Relaxed structures: CuGaSiO4

In CuGaSiO4, every Cu atom was replaced by Li, Ag or In. Each began in the structure of CuGaSiO4, and the atoms and the lattice relaxed within its symmetry.

CuGaSiO4 (C2/m), unstable to distortion according to a learned potential, relaxed in PBEsol (VASP):
{"group": "C2/m", "cell": {"a": 10.253, "b": 5.592, "c": 4.973, "beta": 90.2}, "sites": [["Cu", "4f", 0.25, 0.25, 0.5], ["Ga", "2a", 0, 0, 0], ["Ga", "2d", 0, 0.5, 0.5], ["O", "4i", 0.1527, 0.5, 0.2655], ["O", "4i", 0.1816, 0, 0.1547], ["O", "8j", 0.0808, 0.277, 0.7776], ["Si", "4i", 0.1646, 0.5, 0.9363]]}

InGaSiO4 (C2/m), unstable to distortion according to a learned potential, relaxed in PBEsol (VASP):
{"group": "C2/m", "cell": {"a": 11.905, "b": 6.958, "c": 4.86, "beta": 91.43}, "sites": [["Ga", "2a", 0, 0, 0], ["Ga", "2d", 0, 0.5, 0.5], ["In", "4f", 0.25, 0.25, 0.5], ["O", "4i", 0.1401, 0.5, 0.2545], ["O", "4i", 0.2202, 0, 0.1848], ["O", "8j", 0.0839, 0.3185, 0.7492], ["Si", "4i", 0.1478, 0.5, 0.917]]}
